Crystal record: WRh2Cu (I4/mmm)

The starting structure is a calculated one from the Alexandria database (agm003178083).

We optimised the atoms and lattice with plane-wave r2SCAN in our DFT code, keeping the symmetry. For comparison we relaxed it with PBEsol (our DFT code).

Computing times, on virtual CPUs of a shared Intel Xeon server
Method | k-points | One run
r2SCAN (our DFT code) | 14×14×14 | 1.8 min on 1 CPU
PBEsol (our DFT code) | 14×14×14 | 71 s on 1 CPU
r2SCAN+SOC (our DFT code) | 14×14×14 | 2.2 min on 2 CPUs
HSE06 (our DFT code) | 11×11×11 | 46 s on 8 CPUs
HSEsol (our DFT code) | 11×11×11 | 50 s on 8 CPUs
RPA@r2SCAN (VASP) | n/a | not given
One run is the wall time to compute the 4-atom cell from scratch, at fixed geometry with those k-points, plus any analysis of its bands, orbitals and charges, which differs between methods. The RPA's time for a cell covers about twenty starts of its program, on the primitive cell and several k-meshes, which count as one run.

The plasma energy is the unscreened one, from the bands' slopes on the Fermi surface, which was sampled on a fine grid of its own, and not on the k-mesh. It is not the plasmon's energy, which is shifted by transitions between bands. Among metals that have been measured, Drude fits to optical data mostly come within 10% of such values for simple and noble metals. They are up to about 40% lower for transition metals and their compounds, and lower still for strongly correlated ones. The mean over directions is a root mean square. Spin-orbit coupling can matter with W: in tests on metals with 5d elements, it lowered the plasma energy by 5% typically and 17% at most. The resistivity is only the part that phonons cause in a perfect, ordered crystal, by the Boltzmann equation with harmonic phonons and no thermal expansion. In tests, half of 74 compounds measured 1.1 to 2 times r2SCAN's value, or 1.2 to 2.1 times PBEsol's, in part from their defects. A quarter measured more, carbides often several times as much, and a few about a third less than was computed. Spin-orbit coupling is left out, and can matter with W: in tests with Ta, W, Re, Ir and Pt, leaving it out put the resistivity 4 to 36% low. The mean over directions is the inverse of the mean conductivity, and is near a polycrystal's value.

The crystal is tetragonal, I4/mmm (No. 139), with a = 3.883 Å, c = 7.234 Å. Its sites are Cu 2b (0, 0, 1/2); Rh 4d (0, 1/2, 1/4); W 2a (0, 0, 0).

At 0 K, r2SCAN finds no imaginary vibration in a supercell of 500 atoms. The RPA's numerical error is about 5 meV per atom in a crystal with a clear gap and 15 in one without, or at times three times that, so it doesn't resolve smaller differences. In RPA@r2SCAN (VASP), at the r2SCAN geometry, this crystal's formation energy from the elements is −0.143 eV/atom.

Formation energy (eV/atom): r2SCAN gives −0.163, PBEsol gives −0.160
Volume per atom (Å³): r2SCAN gives 13.63, PBEsol gives 13.46
Resistivity from phonons at 300 K (mean over directions), in μΩ cm: r2SCAN gives 9.55, PBEsol gives 9.29
Drude plasma energy (mean over directions), in eV: r2SCAN gives 5.49, PBEsol gives 5.45

It has no band gap in r2SCAN, and the states at the Fermi level are mainly Rh d and W d. It has none in HSE06 or HSEsol either.